Computed properties of AgCu2Al2 (R3m)

The starting structure is that of Cu (Fm-3m), with 2/5 of the Cu replaced by Al and 1/5 of the Cu replaced by Ag in one ordered arrangement.

How was it computed?
The geometry is from PBE (Quantum ESPRESSO, 50 Ry cutoff) under symmetry constraints. Values from the machine-learned potential MACE-MPA-0 and LDA (VASP) follow a separate relaxation.

Computing times, on virtual CPUs of a shared server
Method | k-points | One run
PBE (Quantum ESPRESSO) | 14×14×14 | 3.2 min on 8 CPUs
LDA (VASP) | 14×14×14 | not given
r2SCAN (VASP) | 14×14×14 | not given
MACE-MPA-0 | n/a | under 1 s on 1 CPU
One run is the wall time to compute the 5-atom cell from scratch, at fixed geometry with those k-points, plus any analysis of its bands, orbitals and charges, which differs between methods.

The density of states is a broadened average over interpolated bands, and can be 20% or more from the value at the Fermi level itself.

Where are the atoms?
{"space_group": "R3m (No. 160, hexagonal axes)", "abc_angstrom": [2.818, 2.818, 31.908], "angles": [90, 90, 120], "sites": [["Al", "3a", 0, 0, 0.6007], ["Al", "3a", 0, 0, 0.3953], ["Cu", "3a", 0, 0, 0.9982], ["Cu", "3a", 0, 0, 0.205], ["Ag", "3a", 0, 0, 0.8008]]}

What is known of its stability?
At 0 K, MACE-MPA-0 finds no imaginary vibration in a supercell of 80 atoms.

What does the calculation predict?
Formation energy (eV/atom): PBE gives −0.058, MACE-MPA-0 gives −0.061, LDA gives −0.063
Volume per atom (Å³): PBE gives 14.63, MACE-MPA-0 gives 14.61, LDA gives 13.66
Bulk modulus (GPa): MACE-MPA-0 gives 103
Density of states at E_F (states/eV per atom): PBE gives 0.31, LDA gives 0.30

It has no band gap in PBE.